Computed properties of PtPdGeSi (P21/m)

The starting structure is that of PtSi (Pnma), with 1/2 of the Si replaced by Ge and 1/2 of the Pt replaced by Pd in one ordered arrangement.

Method
VASP relaxed the cell in PBE, with PBE PAW potentials (Si, Ge_d, Pd, Pt), a 500 eV cutoff, Gaussian smearing of 0.1 eV. A copy was also relaxed with the machine-learned potential PET-OMat-S.

Computing times, on virtual CPUs of a shared server
Method | k-points | One run
PBE (VASP) | 7×11×7 | 3.4 min on 2 CPUs
PET-OMat-S | n/a | under 1 s on 1 CPU
One run is the wall time to compute the 8-atom cell from scratch, at fixed geometry with those k-points, plus any analysis of its bands, orbitals and charges, which differs between methods.

The density of states is a broadened average over interpolated bands, and can be 20% or more from the value at the Fermi level itself.

Structure
data_PtPdGeSi
_symmetry_space_group_name_H-M 'P21/m'
_symmetry_Int_Tables_number 11
_cell_length_a 5.743
_cell_length_b 3.613
_cell_length_c 6.173
_cell_angle_alpha 90
_cell_angle_beta 90.34
_cell_angle_gamma 90
loop_
_atom_site_label
_atom_site_fract_x
_atom_site_fract_y
_atom_site_fract_z
Si1 0.318 0.25 0.0783
Ge1 0.8149 0.25 0.4175
Pd1 0.0048 0.75 0.1794
Pt1 0.5033 0.25 0.7097

Stability
At 0 K, PET-OMat-S finds no imaginary vibration in a supercell of 64 atoms.

Properties
Property | PBE | PET-OMat-S
Formation energy (eV/atom) | −0.556 | −0.547
Volume per atom (Å³) | 16.01 | 16.02
Bulk modulus (GPa) | n/a | 139
Density of states at E_F (states/eV per atom) | 0.29 | n/a

It has no band gap in PBE.